Relaxed structures: Ni3Sn2Sb2

Shear strain was applied to Ni3Sn2Sb2 between [010] and [100]. The strain is the decrease of the right angle between them, in hundredths of a radian. Indices refer to the conventional cell of the ordered crystal (C2/m). Only the atoms relaxed in the strained cells.

Ni3Sn2Sb2 (C2/m), +0.75% shear strain between [010] and [100], relaxed in PBEsol:
{"group": "P-1", "cell": {"a": 4.022, "b": 5.301, "c": 6.361, "alpha": 104.59, "beta": 108.0, "gamma": 90.11}, "sites": [["Ni", "1a", 0, 0, 0], ["Ni", "2i", 0.2187, 0.3383, 0.4367], ["Sb", "2i", 0.4254, 0.6882, 0.8528], ["Sn", "2i", 0.173, 0.8163, 0.3443]]}

Ni3Sn2Sb2 (C2/m), +1.5% shear strain between [010] and [100], relaxed in PBEsol:
{"group": "P-1", "cell": {"a": 4.022, "b": 5.301, "c": 6.347, "alpha": 104.58, "beta": 107.61, "gamma": 90.23}, "sites": [["Ni", "1a", 0, 0, 0], ["Ni", "2i", 0.219, 0.3383, 0.4368], ["Sb", "2i", 0.4244, 0.6882, 0.8528], ["Sn", "2i", 0.174, 0.8163, 0.3443]]}

Ni3Sn2Sb2 (C2/m), +2.25% shear strain between [010] and [100], relaxed in PBEsol:
{"group": "P-1", "cell": {"a": 4.023, "b": 5.301, "c": 6.333, "alpha": 104.58, "beta": 107.22, "gamma": 90.34}, "sites": [["Ni", "1a", 0, 0, 0], ["Ni", "2i", 0.2194, 0.3384, 0.4369], ["Sb", "2i", 0.4235, 0.6882, 0.8528], ["Sn", "2i", 0.1749, 0.8163, 0.3443]]}
